Relaxed structures from a DFT study of interstitial As in GeO2 (P3121)

They can include metastable forms and reference structures, such as a clean host or a free molecule. Learned potentials proposed many of the starting structures, and made any amorphous part.

A periodic cell (AsGe54O108, charge +2, atomic moments summing to 0.8 μB), relaxed in r2SCAN:
163
Lattice="7.4813 -4.3193 -11.3487 0 8.6387 -11.3487 7.4813 4.3193 11.3487" pbc="T T T"
O 8.263 5.696 -18.435
O 8.042 2.627 -17.495
Ge 6.367 2.384 -17.013
O 5.728 3.96 -16.549
O 6.139 1.328 -15.619
O 3.691 5.614 -15.576
O 8.694 5.626 -15.617
Ge 7.192 0.014 -15.095
Ge 4.75 4.266 -15.117
Ge 9.731 4.294 -15.113
O 6.194 7.225 -14.723
O 8.677 2.979 -14.606
O 11.169 7.332 -14.625
O 8.217 0.354 -13.699
O 5.767 4.63 -13.723
O 10.755 4.678 -13.726
Ge 6.442 6.2 -13.3
Ge 8.87 1.916 -13.211
Ge 11.368 6.252 -13.244
O 3.071 5.992 -12.784
O 8.116 6.002 -12.798
O 5.515 1.627 -12.708
O 5.627 6.893 -11.892
O 8.032 2.562 -11.794
O 10.576 6.938 -11.809
Ge 3.959 6.652 -11.419
Ge 8.883 6.68 -11.356
Ge 6.355 2.321 -11.322
O 8.387 -0.361 -10.857
O 10.738 3.951 -10.863
O 3.343 8.245 -10.935
O 8.248 8.247 -10.873
O 5.739 3.885 -10.822
O 13.262 8.26 -10.796
O 8.668 5.619 -9.963
O 3.733 5.674 -9.965
O 6.205 1.201 -9.935
O 11.2 1.328 -9.941
O 13.656 5.676 -9.925
Ge 11.96 8.548 -9.658
Ge 9.728 4.307 -9.461
Ge 7.25 8.618 -9.464
Ge 7.422 0.044 -9.449
Ge 4.736 4.322 -9.439
Ge 2.528 8.563 -9.434
O 8.693 2.976 -8.957
O 6.208 7.289 -8.966
O 11.04 7.251 -8.971
O 6.638 -1.501 -8.905
O 3.654 3.025 -8.944
O 1.286 7.439 -8.867
Ge 7.353 -3.21 -8.56
O 12.813 9.436 -8.276
As 4.771 -1.722 -8.154
O 3.537 8.982 -8.076
O 8.277 9.02 -8.071
O 8.374 0.373 -8.03
O 5.752 4.675 -8.042
O 10.738 4.657 -8.046
Ge 6.397 6.237 -7.555
Ge 3.833 2.005 -7.521
Ge 8.941 1.967 -7.53
Ge 11.335 6.226 -7.543
Ge 1.418 6.258 -7.522
O 5.51 1.683 -7.084
O 3.095 6.021 -7.07
O 8.079 6.03 -7.083
O 13.046 6.137 -7.139
O 10.609 1.749 -7.049
O 5.317 -1.585 -6.47
O 8.051 2.602 -6.153
O 5.587 6.939 -6.151
O 10.598 -1.729 -6.147
O 3.041 2.67 -6.096
O 13.074 2.67 -6.116
O 10.546 6.959 -6.149
Ge 8.912 -2.034 -5.72
Ge 6.373 2.358 -5.688
Ge 3.918 6.701 -5.653
Ge 8.864 6.73 -5.662
Ge 1.359 2.426 -5.629
Ge 11.398 2.437 -5.629
Ge 3.818 -1.885 -5.529
O 8.16 -0.491 -5.33
O 5.75 3.925 -5.191
O 0.711 3.99 -5.159
O 3.246 8.255 -5.18
O 8.24 8.305 -5.183
O 3.205 -0.318 -5.085
O 10.739 3.996 -5.147
O 6.182 1.257 -4.319
O 11.168 1.353 -4.258
O 3.707 5.632 -4.266
O 8.66 5.683 -4.261
O 1.152 1.394 -4.204
O 6.184 9.986 -4.234
Ge 7.237 -0.081 -3.881
Ge 4.755 4.306 -3.784
Ge 9.682 4.338 -3.77
Ge 7.222 8.64 -3.773
Ge 12.207 0.038 -3.733
Ge 2.17 0.057 -3.697
O 8.587 3.023 -3.351
O 3.72 2.97 -3.283
O 6.172 7.312 -3.302
O 11.172 7.276 -3.281
O 13.634 3.014 -3.208
O 8.639 11.653 -3.244
O 8.263 0.317 -2.497
O 5.76 4.675 -2.38
O 8.235 9.002 -2.369
O 3.22 0.373 -2.318
O 13.191 0.389 -2.305
O 10.66 4.675 -2.333
Ge 8.802 1.915 -1.998
Ge 3.963 1.911 -1.901
Ge 11.332 6.232 -1.863
Ge 6.372 6.253 -1.902
Ge 8.864 10.563 -1.869
Ge 13.816 1.956 -1.812
O 10.511 1.778 -1.57
O 5.627 1.668 -1.408
O 3.063 5.995 -1.385
O 8.053 6.046 -1.423
O 5.569 10.347 -1.415
O 0.518 1.652 -1.282
O 3.157 2.577 -0.465
O 8.088 2.562 -0.513
O 5.567 6.944 -0.489
O 10.532 6.963 -0.466
O 12.954 2.586 -0.394
O 8.07 11.258 -0.446
Ge 11.214 2.429 -0.109
Ge 1.487 2.394 -0.027
Ge 6.417 2.375 0.013
Ge 3.896 6.704 0.002
Ge 8.842 6.763 -0.021
Ge 6.388 11 -0.007
O 5.792 3.945 0.5
O 8.216 8.328 0.482
O 10.701 3.975 0.553
O 10.911 1.224 1.181
O 6.209 1.319 1.414
O 8.608 5.719 1.393
O 1.404 1.315 1.466
Ge 4.78 4.336 1.899
Ge 9.63 4.399 1.901
Ge 7.217 8.656 1.901
O 3.736 3.006 2.405
O 8.626 3.037 2.39
O 6.174 7.343 2.414
O 5.773 4.711 3.312
O 10.629 4.769 3.325
O 8.254 9.045 3.278
Ge 4.001 1.967 3.807
Ge 8.775 1.979 3.79
Ge 6.38 6.284 3.814
O 5.676 1.796 4.295
O 10.504 1.83 4.291
O 8.058 6.047 4.299
O 8.099 2.651 5.266
Ge 6.412 2.448 5.761
O 5.786 4.015 6.241

A periodic cell (AsGe54O108, charge +4, atomic moments summing to 0.8 μB), relaxed in r2SCAN:
163
Lattice="7.4813 -4.3193 -11.3487 0 8.6387 -11.3487 7.4813 4.3193 11.3487" pbc="T T T"
O 7.982 2.585 -17.522
Ge 6.298 2.394 -17.008
O 5.722 3.989 -16.538
O 6.148 1.354 -15.589
O 3.668 5.695 -15.63
O 8.579 5.718 -15.606
Ge 7.211 0.028 -15.135
Ge 4.715 4.361 -15.137
Ge 9.664 4.431 -15.13
O 8.747 3.007 -14.731
O 11.195 7.299 -14.664
O 6.196 7.413 -14.508
O 10.845 4.68 -13.872
O 8.291 0.389 -13.785
O 5.743 4.718 -13.741
Ge 8.937 1.948 -13.305
Ge 11.498 6.227 -13.295
Ge 6.415 6.232 -13.19
O 5.646 1.693 -12.795
O 3.133 6.016 -12.754
O 8.111 5.974 -12.797
O 8.14 2.623 -11.88
O 10.66 6.809 -11.856
O 5.603 6.931 -11.772
Ge 6.475 2.336 -11.375
Ge 8.996 6.553 -11.376
Ge 3.949 6.551 -11.301
O 8.389 8.138 -10.88
O 8.387 -0.515 -10.791
O 10.744 3.841 -10.793
O 5.82 3.882 -10.827
O 13.279 8.138 -10.829
O 3.255 8.134 -10.748
O 6.286 1.248 -9.997
O 8.692 5.531 -9.973
O 13.633 5.461 -9.965
O 8.639 -3.165 -9.903
O 3.722 5.501 -9.916
Ge 7.27 -0.106 -9.472
Ge 7.371 8.422 -9.495
Ge 12.198 8.502 -9.486
Ge 4.775 4.161 -9.439
Ge 9.704 4.199 -9.411
Ge 2.092 8.413 -9.385
O 6.172 -1.415 -9.038
O 1.091 7.056 -8.977
O 6.178 7.239 -9.019
O 11.133 7.189 -9.008
O 3.777 2.796 -8.944
O 8.609 2.908 -8.913
O 3.242 8.75 -8.086
O 8.292 8.886 -8.067
O 13.144 8.925 -8.05
O 8.166 0.277 -7.99
O 5.71 4.601 -8
O 10.682 4.6 -8
Ge 6.27 -2.449 -7.61
Ge 6.334 6.191 -7.584
Ge 11.317 6.183 -7.563
Ge 3.844 1.842 -7.46
Ge 8.775 1.857 -7.501
Ge 1.224 6.04 -7.521
O 7.931 -2.662 -7.054
O 2.922 5.863 -7.051
O 7.989 6.01 -7.056
O 12.991 5.989 -7.062
O 10.453 1.666 -7.039
O 5.472 1.577 -6.82
O 5.374 10.053 -6.843
Ge 3.675 9.701 -6.703
O 5.423 6.997 -6.289
O 10.358 -1.792 -6.185
O 5.494 -1.685 -6.214
O 12.97 2.6 -6.173
O 10.502 6.962 -6.199
O 7.975 2.536 -6.051
O 2.977 2.606 -6.148
Ge 3.789 6.665 -5.775
Ge 3.83 -1.931 -5.716
Ge 8.657 -1.861 -5.681
Ge 1.298 2.365 -5.658
Ge 11.294 2.401 -5.673
Ge 8.839 6.746 -5.687
Ge 6.299 2.495 -5.583
O 3.208 8.397 -5.365
O 3.087 -0.39 -5.328
O 8.102 -0.262 -5.164
O 0.697 3.958 -5.217
O 10.709 3.992 -5.208
O 5.729 4.089 -5.163
O 8.198 8.328 -5.237
O 11.118 1.334 -4.268
O 8.662 5.707 -4.266
O 1.213 1.366 -4.2
O 3.666 5.834 -4.235
O 6.266 10.058 -4.175
O 6.091 1.454 -3.962
Ge 2.246 -0.003 -3.821
Ge 12.2 0.02 -3.818
Ge 9.742 4.403 -3.791
Ge 7.285 8.679 -3.762
Ge 4.753 4.543 -3.744
Ge 7.289 0.041 -3.636
O 8.736 3.031 -3.289
O 13.689 2.986 -3.297
O 3.818 3.096 -3.321
O 6.242 7.342 -3.296
O 11.176 7.344 -3.28
O 8.717 11.675 -3.199
O 3.59 0.301 -2.679
Ge 4.634 1.688 -2.702
O 13.292 0.312 -2.469
O 10.765 4.716 -2.388
O 5.791 4.765 -2.356
O 8.342 8.984 -2.386
O 8.312 0.465 -2.29
Ge 13.946 1.859 -1.972
Ge 9.15 1.982 -1.946
Ge 6.479 6.322 -1.875
Ge 11.449 6.266 -1.907
Ge 8.921 10.553 -1.852
O 0.647 1.57 -1.466
O 10.821 1.678 -1.511
O 3.143 6.046 -1.499
O 8.145 6.012 -1.419
O 5.67 10.265 -1.438
O 5.478 1.765 -1.113
O 3.028 2.167 -0.562
O 13.257 2.491 -0.467
O 8.57 2.757 -0.467
O 10.662 6.918 -0.457
O 5.625 6.973 -0.473
O 8.119 11.167 -0.407
Ge 3.943 6.667 -0.051
Ge 1.327 2.192 0.017
Ge 11.576 2.287 -0.02
Ge 8.982 6.668 -0.012
Ge 6.43 10.889 0.036
As 4.386 1.547 0.319
O 11.047 3.889 0.515
O 8.298 8.177 0.552
O 6.376 4.093 0.671
Ge 7.485 2.762 0.855
O 3.789 5.423 1.207
O 11.193 1.215 1.324
O 6.567 1.323 1.346
O 8.83 5.507 1.331
O 4.237 2.653 1.689
Ge 4.985 4.293 1.769
Ge 9.991 4.309 1.829
Ge 7.167 8.437 1.882
O 8.741 2.939 2.246
O 6.184 7.041 2.332
O 5.605 4.541 3.388
O 10.761 4.56 3.371
O 8.098 8.789 3.353
Ge 8.835 1.826 3.778
Ge 6.305 6.117 3.846
O 10.507 1.685 4.212
O 7.974 5.873 4.344
O 7.887 2.669 4.973
Ge 6.305 2.368 5.69
O 5.661 3.947 6.083

A periodic cell (AsGe24O48, charge -1), relaxed in r2SCAN:
73
Lattice="-4.9875 -8.6387 0 -9.9751 0 0 0 0 -11.3487" pbc="T T T"
Ge -8.644 -6.281 -11.341
Ge -6.237 -1.944 -11.33
Ge -1.355 -1.832 -11.273
O -9.251 -4.681 -10.888
O -4.355 -4.711 -10.928
O -6.897 -0.381 -10.872
O -1.997 -0.322 -10.703
O -13.969 -7.347 -10.102
O -11.428 -3.076 -10.018
O -8.892 -7.272 -9.932
O -6.31 -2.991 -9.915
Ge -10.363 -4.385 -9.543
Ge -5.323 -4.388 -9.48
Ge -7.995 -0.042 -9.521
Ge -7.917 -8.581 -9.143
O -11.392 -5.748 -9.116
O -3.737 -1.585 -9.094
O -8.941 -1.468 -9.09
O -6.447 -5.574 -8.865
O -12.062 -8.321 -8.082
O -6.434 -8.232 -8.146
O -4.204 -4.168 -8.121
O -9.441 -4.018 -8.071
Ge -11.078 -6.855 -7.738
Ge -3.622 -2.586 -7.659
Ge -8.737 -2.466 -7.648
Ge -6.182 -6.602 -7.426
O -4.43 -6.882 -7.141
O -7.073 -2.758 -7.147
O -1.959 -2.664 -7.095
As -9.152 -8.014 -6.978
O -8.055 -6.542 -6.805
O -11.821 -6.06 -6.309
O -4.535 -2.023 -6.25
O -9.463 -1.716 -6.216
Ge -13.475 -6.268 -5.783
O -6.187 -5.531 -5.8
Ge -6.217 -2.107 -5.75
Ge -1.151 -1.958 -5.707
O -6.772 -0.527 -5.217
O -1.781 -0.397 -5.177
Ge -7.787 -5.866 -5.1
O -3.818 -4.694 -5.014
O -8.939 -4.539 -4.967
O -13.754 -7.373 -4.404
O -6.299 -3.124 -4.318
O -11.28 -3.032 -4.316
O -8.509 -7.147 -4.103
Ge -5.18 -4.434 -3.934
Ge -10.221 -4.317 -3.762
Ge -7.781 -0.071 -3.84
Ge -2.735 -0.043 -3.728
O -11.211 -5.726 -3.401
O -6.383 -5.659 -3.337
O -8.854 -1.356 -3.286
O -3.869 -1.317 -3.335
O -11.748 -8.306 -2.45
O -4.393 -3.963 -2.401
O -6.67 -8.357 -2.343
O -9.455 -3.903 -2.234
Ge -11.109 -6.74 -1.956
Ge -6.162 -6.73 -1.903
Ge -3.766 -2.398 -1.92
Ge -8.801 -2.328 -1.801
O -4.451 -6.86 -1.553
O -9.453 -6.971 -1.415
O -2.103 -2.541 -1.381
O -7.141 -2.649 -1.32
O -11.972 -6.008 -0.595
O -4.619 -1.65 -0.579
O -6.975 -6.015 -0.524
O -9.66 -1.549 -0.479
Ge -3.666 -6.248 -0.089

A periodic cell (AsGe24O48, charge +3), relaxed in r2SCAN:
73
Lattice="-4.9875 -8.6387 0 -9.9751 0 0 0 0 -11.3487" pbc="T T T"
O -9.312 -4.696 -10.939
O -4.157 -4.647 -10.93
O -1.583 -0.257 -10.874
O -6.802 -0.351 -10.79
O -6.349 -2.985 -10.015
O -13.808 -7.186 -9.907
O -8.721 -7.216 -9.921
O -11.341 -3.005 -9.848
Ge -5.277 -4.331 -9.636
Ge -7.488 -8.366 -9.464
Ge -12.819 -8.539 -9.432
Ge -10.099 -4.364 -9.428
O -6.24 -5.554 -8.878
O -3.357 -1.221 -8.928
O -11.325 -5.44 -8.766
O -8.84 -1.213 -8.843
Ge -2.616 -2.771 -8.483
O -4.231 -3.534 -8.335
O -8.975 -3.92 -8.157
O -11.662 -8.194 -8.076
O -6.488 -8.162 -8.051
As -5.359 -1.532 -8.042
Ge -11.052 -6.622 -7.455
Ge -5.935 -6.596 -7.47
Ge -8.611 -2.33 -7.502
O -9.352 -6.909 -7.122
O -4.241 -6.77 -7.064
O -11.594 -2.885 -7.094
O -6.859 -2.386 -7.026
O -4.659 -1.433 -6.426
O -6.841 -5.995 -6.092
O -11.808 -6.036 -5.988
O -9.351 -1.778 -6.019
Ge -8.528 -6.279 -5.667
Ge -11.054 -2.038 -5.603
Ge -13.502 -6.213 -5.537
Ge -6.092 -1.823 -5.398
O -9.232 -4.735 -5.199
O -1.819 -0.496 -5.245
O -4.222 -4.646 -5.139
O -6.857 -0.32 -5.014
O -8.781 -7.377 -4.313
O -13.879 -7.288 -4.191
O -11.334 -3.112 -4.249
O -6.323 -3.05 -4.21
Ge -10.275 -4.454 -3.8
Ge -2.767 -0.07 -3.804
Ge -5.261 -4.396 -3.736
Ge -12.893 -8.626 -3.613
O -3.854 -1.401 -3.357
O -11.321 -5.774 -3.291
O -6.335 -5.707 -3.288
O -8.961 -1.331 -3.193
O -6.754 -8.357 -2.386
O -9.286 -4.069 -2.382
O -4.296 -3.999 -2.315
O -11.814 -8.347 -2.244
Ge -11.096 -6.783 -1.863
Ge -6.119 -6.782 -1.906
Ge -8.696 -2.497 -1.891
Ge -3.71 -2.4 -1.894
O -9.411 -7.036 -1.411
O -4.442 -7.02 -1.403
O -7.003 -2.664 -1.441
O -2.046 -2.637 -1.329
O -6.905 -6.055 -0.481
O -4.525 -1.671 -0.5
O -11.876 -6.063 -0.446
O -9.439 -1.908 -0.379
Ge -13.572 -6.261 -0.062
Ge -8.602 -6.25 -0.071
Ge -6.224 -1.884 -0.084
Ge -1.167 -1.87 -0.044

A periodic cell (AsGe24O48, charge +3), relaxed in r2SCAN:
73
Lattice="-4.9875 -8.6387 0 -9.9751 0 0 0 0 -11.3487" pbc="T T T"
Ge -11.044 -1.961 -11.331
Ge -8.553 -6.205 -11.221
Ge -13.327 -6.43 -11.125
O -4.537 -4.944 -10.997
O -1.718 -0.395 -10.872
O -9.159 -4.649 -10.763
O -6.836 -0.369 -10.836
O -11.342 -3.075 -9.991
O -6.352 -3.025 -9.999
O -8.701 -7.352 -9.945
O -13.736 -7.367 -9.731
Ge -10.303 -4.368 -9.415
Ge -5.36 -4.334 -9.416
Ge -2.687 -0.068 -9.437
Ge -7.775 -0.17 -9.341
O -11.356 -5.742 -9.046
O -8.845 -1.493 -8.958
O -3.794 -1.35 -8.973
O -6.349 -5.696 -8.934
O -4.159 -4.02 -8.195
O -11.708 -8.426 -7.989
O -6.661 -8.336 -8.047
O -9.311 -4.087 -7.982
Ge -11.126 -6.801 -7.637
Ge -3.58 -2.446 -7.609
Ge -6.1 -6.76 -7.511
Ge -8.613 -2.535 -7.541
O -9.41 -6.973 -7.274
O -6.903 -2.702 -7.141
O -1.91 -2.742 -7.15
O -4.421 -6.926 -7.029
O -11.833 -6.087 -6.186
O -4.415 -1.8 -6.18
O -6.969 -6.119 -6.102
O -9.377 -1.812 -6.128
Ge -8.704 -6.321 -5.818
Ge -6.123 -1.934 -5.753
Ge -13.493 -6.297 -5.654
Ge -11.071 -2.05 -5.746
O -1.784 -0.488 -5.298
O -4.045 -4.655 -5.192
O -6.693 -0.384 -5.172
O -9.215 -4.777 -5.147
O -8.986 -7.515 -4.494
O -6.318 -3.041 -4.353
O -11.32 -3.032 -4.297
O -13.684 -7.289 -4.218
Ge -2.94 -0.245 -4.026
Ge -5.146 -4.235 -3.925
Ge -10.267 -4.334 -3.798
Ge -7.695 -0.02 -3.759
O -3.874 -1.594 -3.372
O -8.743 -1.348 -3.292
O -11.287 -5.667 -3.249
O -5.911 -5.632 -3.088
As -7.809 -6.382 -2.712
O -7.181 -8.021 -2.631
O -9.247 -3.971 -2.389
O -11.661 -8.307 -2.33
O -4.384 -3.969 -2.228
Ge -11.099 -6.716 -1.861
Ge -8.59 -2.409 -1.902
Ge -3.604 -2.354 -1.8
O -9.358 -6.868 -1.367
Ge -5.281 -5.486 -1.375
O -6.909 -2.703 -1.401
O -1.926 -2.599 -1.415
O -4.21 -6.875 -1.273
O -7.052 -5.918 -0.915
O -9.376 -1.741 -0.472
O -4.463 -1.668 -0.441
O -11.721 -6.015 -0.346
Ge -6.161 -1.902 -0.009

A periodic cell (AsGe24O48, charge +5), relaxed in r2SCAN:
73
Lattice="-4.9875 -8.6387 0 -9.9751 0 0 0 0 -11.3487" pbc="T T T"
Ge -3.703 -6.292 -11.344
O -6.854 -0.425 -11.039
O -4.309 -4.718 -10.878
O -9.131 -4.721 -10.781
O -1.807 -0.566 -10.809
O -13.888 -7.419 -9.973
O -11.393 -3.181 -9.954
O -6.455 -2.992 -10.011
O -8.737 -7.361 -9.821
Ge -7.88 -0.165 -9.647
Ge -10.313 -4.463 -9.534
Ge -5.331 -4.247 -9.522
Ge -2.427 -0.01 -9.312
O -8.892 -1.446 -8.966
O -6.282 -5.6 -8.905
O -10.822 -6 -8.702
As -10.023 -7.736 -8.542
O -3.959 -0.709 -8.546
O -11.511 -8.52 -8.393
O -4.239 -3.716 -8.231
O -6.438 -8.193 -7.963
O -9.558 -4.052 -7.863
Ge -5.849 -6.573 -7.507
Ge -8.678 -2.408 -7.509
Ge -3.803 -2.266 -7.407
O -2.068 -2.331 -7.17
O -4.145 -6.719 -7.123
O -7.018 -2.713 -7.083
O -9.412 -7.131 -7.045
Ge -10.2 -5.5 -6.788
O -6.825 -5.864 -6.192
O -9.491 -1.773 -6.108
O -11.749 -5.425 -6.03
O -4.631 -1.669 -6.008
Ge -13.384 -6.04 -5.663
Ge -1.215 -1.863 -5.678
Ge -6.325 -1.978 -5.609
O -9.25 -4.987 -5.213
O -4.268 -4.556 -5.224
O -6.96 -0.399 -5.233
O -1.824 -0.342 -5.077
Ge -7.76 -6.05 -4.763
O -11.394 -3.068 -4.399
O -13.709 -7.119 -4.309
O -6.548 -3.166 -4.313
O -8.704 -7.334 -4.074
Ge -12.858 -8.577 -3.789
Ge -10.394 -4.35 -3.784
Ge -5.286 -4.289 -3.823
Ge -2.842 -0.193 -3.64
O -6.453 -5.729 -3.423
O -8.977 -1.219 -3.283
O -11.368 -5.672 -3.217
O -3.914 -1.505 -3.236
O -9.169 -3.994 -2.584
O -11.782 -8.316 -2.412
O -6.771 -8.43 -2.275
O -4.429 -4.098 -2.318
Ge -8.659 -2.387 -2.003
Ge -6.146 -6.85 -1.901
Ge -11.204 -6.772 -1.837
Ge -3.717 -2.555 -1.815
O -6.981 -2.676 -1.559
O -4.455 -6.921 -1.487
O -2.01 -2.787 -1.435
O -9.522 -7.058 -1.318
O -6.938 -6.157 -0.47
O -9.467 -1.905 -0.488
O -11.955 -6.111 -0.368
O -4.485 -1.843 -0.402
Ge -8.627 -6.267 -0.073
Ge -6.217 -2.018 -0.123
Ge -11.143 -2.129 -0.046

A periodic cell (AsGe24O48, charge +5), relaxed in r2SCAN:
73
Lattice="-4.9875 -8.6387 0 -9.9751 0 0 0 0 -11.3487" pbc="T T T"
Ge -8.716 -6.139 -11.246
O -6.673 -0.43 -10.985
O -9.413 -4.569 -10.872
O -1.486 -0.276 -10.908
O -4.256 -4.665 -10.811
O -13.784 -7.661 -10.247
O -9.099 -7.22 -9.909
O -11.405 -2.938 -9.862
O -6.238 -2.884 -9.948
Ge -10.355 -4.293 -9.397
Ge -5.276 -4.234 -9.381
Ge -7.475 -0.317 -9.437
O -11.431 -5.63 -8.965
O -6.266 -5.611 -8.958
O -8.718 -1.439 -8.979
O -4.033 -1.117 -8.659
Ge -8.475 -8.105 -8.554
O -11.651 -8.291 -8.068
O -4.168 -3.92 -8.068
O -6.812 -8.113 -8.035
O -9.284 -4.026 -8.033
Ge -11.167 -6.669 -7.574
Ge -6.043 -6.607 -7.512
Ge -8.623 -2.481 -7.515
Ge -3.624 -2.372 -7.453
O -9.388 -7.049 -7.2
O -4.357 -6.894 -7.121
O -1.923 -2.571 -7.092
O -6.932 -2.694 -7.036
O -11.857 -6.065 -6.092
O -6.91 -5.956 -6.121
O -9.389 -1.694 -6.148
O -4.437 -1.848 -5.963
Ge -8.567 -6.285 -5.679
Ge -3.597 -6.214 -5.675
Ge -6.154 -1.916 -5.665
Ge -1.102 -1.899 -5.682
O -9.353 -4.758 -5.379
O -4.334 -4.657 -5.256
O -6.688 -0.309 -5.236
O -1.771 -0.335 -5.215
O -8.845 -7.348 -4.307
O -11.248 -2.942 -4.268
O -13.768 -7.209 -4.224
O -6.407 -3.005 -4.142
Ge -10.22 -4.309 -3.896
Ge -12.669 -8.521 -3.841
Ge -5.194 -4.359 -3.771
Ge -2.826 -0.072 -3.839
O -11.279 -5.562 -3.279
O -6.363 -5.584 -3.276
O -3.829 -1.415 -3.313
O -8.604 -1.298 -3.317
Ge -7.777 -2.735 -2.786
O -8.941 -4.024 -2.682
O -6.849 -8.273 -2.383
O -11.684 -8.227 -2.4
O -4.155 -4.077 -2.384
Ge -10.984 -6.683 -1.973
Ge -3.525 -2.479 -1.951
Ge -6.523 -6.633 -1.918
O -1.827 -2.724 -1.49
O -9.333 -6.834 -1.405
O -6.699 -2.847 -1.433
O -4.721 -7.13 -1.12
O -11.873 -6.028 -0.54
O -4.235 -1.806 -0.475
O -9.456 -1.433 -0.463
O -6.999 -6.012 -0.354
Ge -5.941 -1.987 -0.095
As -14.871 -8.493 -0.013
Ge -13.485 -6.088 -0.009
Ge -11.179 -2.106 -0.006

A periodic cell (AsGe54O108, charge +5), relaxed in r2SCAN:
163
Lattice="7.4813 -4.3193 -11.3487 0 8.6387 -11.3487 7.4813 4.3193 11.3487" pbc="T T T"
O 7.993 2.674 -17.545
Ge 6.328 2.404 -17.049
O 5.614 3.974 -16.588
O 6.155 1.426 -15.585
O 8.678 5.581 -15.642
Ge 9.71 4.228 -15.17
Ge 7.187 0.084 -15.111
Ge 4.813 4.219 -15.053
O 8.658 2.909 -14.66
O 11.158 7.218 -14.678
O 6.219 7.273 -14.663
O 10.746 4.571 -13.771
O 5.882 4.656 -13.753
O 8.172 0.316 -13.664
Ge 11.332 6.143 -13.292
Ge 6.54 6.232 -13.28
Ge 8.85 1.905 -13.22
O 3.264 5.796 -12.817
O 8.205 5.988 -12.797
O 5.483 1.683 -12.742
O 7.726 -2.812 -12.443
O 5.697 6.903 -11.87
O 8.013 2.591 -11.824
O 10.671 6.851 -11.814
Ge 6.328 2.402 -11.366
Ge 4.038 6.58 -11.441
Ge 8.967 6.676 -11.352
O 3.287 8.143 -10.982
O 10.701 3.914 -10.881
O 5.673 3.957 -10.88
O 8.299 8.243 -10.914
O 13.464 8.343 -10.86
O 8.18 -0.379 -10.768
O 6.104 1.339 -9.961
O 11.112 1.267 -9.957
O 3.719 5.676 -9.966
O 8.71 5.655 -9.942
O 13.608 5.658 -9.86
Ge 9.705 4.284 -9.471
Ge 7.253 8.557 -9.53
Ge 7.139 0.083 -9.354
Ge 4.699 4.287 -9.442
Ge 2.543 8.309 -9.412
O 8.652 2.976 -8.953
O 1.241 7.238 -8.981
O 6.206 7.26 -8.989
O 6.184 -1.327 -8.907
O 3.623 2.995 -8.934
O 10.962 7.468 -8.706
Ge 11.437 9.127 -8.521
O 8.328 8.988 -8.168
O 5.717 4.635 -8.051
O 10.771 4.656 -8.107
O 3.339 8.98 -8.051
O 8.229 0.373 -8.025
O 13.103 9.133 -7.994
Ge 6.388 6.19 -7.589
Ge 6.424 -2.332 -7.474
Ge 3.841 1.948 -7.526
Ge 8.867 1.949 -7.535
Ge 1.339 6.179 -7.521
Ge 11.285 6.197 -7.479
O 8.098 -2.63 -7.099
O 5.512 1.657 -7.059
O 10.534 1.684 -7.052
O 8.066 5.928 -7.115
O 3.033 6 -7.111
O 12.997 6.04 -7.099
O 10.532 10.201 -7.146
O 10.602 -1.741 -6.166
O 5.559 6.913 -6.201
O 5.531 -1.746 -6.054
O 2.999 2.616 -6.121
O 8.035 2.606 -6.131
O 13.002 2.585 -6.098
O 10.519 6.827 -6.02
Ge 3.854 -1.959 -5.671
Ge 8.932 -1.973 -5.658
Ge 1.307 2.433 -5.683
Ge 6.357 2.368 -5.671
Ge 8.803 6.611 -5.668
Ge 3.891 6.673 -5.707
Ge 11.315 2.385 -5.636
O 3.203 -0.398 -5.291
O 8.144 8.208 -5.316
O 8.243 -0.417 -5.222
O 5.724 3.941 -5.216
O 0.668 3.994 -5.177
O 3.217 8.233 -5.247
O 10.687 3.95 -5.144
O 6.166 1.287 -4.279
O 3.68 5.648 -4.287
O 11.162 1.31 -4.227
O 1.162 1.386 -4.238
O 8.582 5.629 -4.223
O 11.05 9.904 -4.196
O 6.217 9.959 -4.242
Ge 2.256 0.082 -3.867
Ge 7.212 8.559 -3.859
Ge 12.161 -0.072 -3.822
Ge 7.251 -0.018 -3.813
Ge 4.743 4.335 -3.809
Ge 9.651 4.309 -3.754
O 8.642 2.949 -3.291
O 3.697 2.996 -3.316
O 13.58 3.07 -3.292
O 8.841 11.601 -3.348
O 6.138 7.338 -3.237
O 11.102 7.388 -3.171
Ge 9.67 10.157 -2.819
O 8.47 8.917 -2.63
O 8.273 0.315 -2.409
O 3.247 0.374 -2.435
O 13.133 0.375 -2.366
O 5.745 4.662 -2.394
O 10.672 4.686 -2.355
Ge 3.992 1.905 -1.988
Ge 8.851 1.894 -1.9
Ge 13.398 2.04 -1.934
Ge 6.348 6.227 -1.873
Ge 11.271 6.241 -1.812
O 5.58 10.287 -1.484
O 5.597 1.636 -1.382
O 10.545 1.74 -1.377
O 3.027 5.929 -1.384
O 8.032 6.051 -1.399
O 3.069 2.575 -0.575
O 8.079 2.571 -0.462
O 5.526 6.904 -0.465
O 7.98 11.511 -0.492
O 12.894 2.592 -0.358
O 10.477 6.988 -0.425
As 0.072 0.124 -0.004
Ge 6.405 2.36 0.025
Ge 1.475 2.551 -0.002
Ge 3.849 6.66 0.002
Ge 8.786 6.784 0.012
Ge 6.256 10.826 0.001
Ge 11.164 2.463 0.103
O 5.724 3.912 0.483
O 10.615 4.061 0.531
O 8.081 8.346 0.47
O 1.184 0.962 1.091
O 6.202 1.268 1.399
O 10.866 1.397 1.474
O 8.57 5.782 1.458
Ge 4.713 4.296 1.879
Ge 9.609 4.458 1.939
Ge 7.139 8.565 1.95
O 3.671 2.917 2.321
O 8.572 3.1 2.408
O 6.07 7.272 2.426
O 5.679 4.631 3.318
O 10.669 4.7 3.324
O 8.156 8.953 3.337
Ge 8.727 1.958 3.711
Ge 3.957 1.947 3.769
Ge 6.289 6.205 3.827
O 5.634 1.719 4.246
O 7.976 5.988 4.303
O 8.112 2.533 5.243
Ge 6.397 2.363 5.705
O 5.795 3.94 6.199
